RhTeS2 (R-3m)

The starting structure is a calculated one from the Alexandria database (agm002780754).

The geometry is from r2SCAN (our DFT code, 500 eV cutoff) under symmetry constraints. Single-point runs followed with the hybrid HSE06 (our DFT code). Values from PBEsol (our DFT code) and the machine-learned potential SevenNet-l3i5 follow a separate relaxation.

Computing times, on virtual CPUs of a shared AMD EPYC server
Method | k-points | One run
r2SCAN (our DFT code) | 13×13×13 | 83 s on 1 CPU
r2SCAN (VASP) | 13×13×13 | not given
PBEsol (our DFT code) | 13×13×13 | 48 s on 1 CPU
r2SCAN+D3(BJ)-ATM+SOC (our DFT code) | 13×13×13 | 81 s on 2 CPUs
HSE06 (our DFT code) | 12×12×12 | 82 s on 12 CPUs
SevenNet-l3i5 | n/a | under 1 s on 1 CPU
One run is the wall time to compute the 4-atom cell from scratch, at fixed geometry with those k-points, plus any analysis of its bands, orbitals and charges, which differs between methods.

The formation energy's elemental references include the S8 molecule. The Fermi velocity is from interpolated bands, which at times puts it 10 to 20% too low. HSE06 tends to make a metal's bands too wide and its moments too large, so a GGA is often nearer to measurement. The density of states is a broadened average over interpolated bands, and can be 20% or more from the value at the Fermi level itself.

The crystal is trigonal (R-3m). Its primitive cell in extended XYZ format, in Å:
4
Lattice="-3.5714 0 0 1.7857 -3.0929 0 1.7857 1.031 7.6709" pbc="T T T"
S -1.786 -1.031 1.181
S 1.786 -1.031 6.49
Rh 0 0 0
Te 1.786 -1.031 3.835

At 0 K, PBEsol finds almost no stiffness against one strain.

Property | r2SCAN | HSE06 | PBEsol | SevenNet-l3i5
Formation energy (eV/atom) | −0.359 | n/a | −0.346 | −0.344
Volume per atom (Å³) | 21.18 | n/a | 20.63 | 22.24
Density of states at E_F (states/eV per atom) | 0.29 | 0.25 | 0.31 | n/a
Highest phonon at Γ (cm⁻¹) | n/a | n/a | 361 | 337
Mean Fermi velocity (10⁵ m/s) | 6.3 | 7.2 | 6.1 | n/a

It has no band gap in r2SCAN, and the states at the Fermi level are mainly Te p. It has none in HSE06 either.